Crystal record: In2GeSb2Te7 (P-3m1)

This crystal was derived from Sc2GeSb2Te7 (P-3m1; itself made from GeSb4Te7 by substitution) by replacing Sc by In.

Method
Our DFT code relaxed the cell in r2SCAN+rVV10, with our DFT code's soft PAW datasets, plane waves to 500 eV, Gaussian smearing of 0.1 eV. A copy was also relaxed with rVV10 (our DFT code).

Computing times, on virtual CPUs of a shared AMD EPYC server
Method | k-points | One run
r2SCAN+rVV10 (our DFT code) | 9×9×2 | 66 s on 2 CPUs
rVV10 (our DFT code) | 9×9×2 | 76 s on 1 CPU
r2SCAN (our DFT code) | 9×9×2 | 64 s on 1 CPU
HSE06 (VASP) | 5×5×1 | not given
One run is the wall time to compute the 12-atom cell from scratch, at fixed geometry with those k-points, plus any analysis of its bands, orbitals and charges, which differs between methods.

Structure
data_In2GeSb2Te7
_symmetry_space_group_name_H-M 'P-3m1'
_symmetry_Int_Tables_number 164
_cell_length_a 4.255
_cell_length_b 4.255
_cell_length_c 23.786
_cell_angle_alpha 90
_cell_angle_beta 90
_cell_angle_gamma 120
loop_
_atom_site_label
_atom_site_fract_x
_atom_site_fract_y
_atom_site_fract_z
In1 0.3333 0.6667 0.3471
Ge1 0 0 0.5
Sb1 0.3333 0.6667 0.0839
Te1 0.6667 0.3333 0.1557
Te2 0 0 0.2844
Te3 0.6667 0.3333 0.4304
Te4 0 0 0

In has 6 Te at 2.87 to 3.16 Å; Ge has 6 Te at 2.96 Å; Sb has 6 Te at 2.99 to 3.17 Å.

Stability
At 0 K, r2SCAN+rVV10 finds it unstable, with imaginary vibration at the zone centre (down to 50i cm⁻¹).

Properties
Formation energy (eV/atom): r2SCAN+rVV10 gives −0.215, rVV10 gives −0.162
Volume per atom (Å³): r2SCAN+rVV10 gives 31.07, rVV10 gives 32.48
Bulk modulus (GPa): rVV10 gives 35
Shear modulus (GPa): rVV10 gives 14
Highest TO phonon at Γ (cm⁻¹): r2SCAN+rVV10 gives 176, rVV10 gives 158

It has no band gap in r2SCAN+rVV10.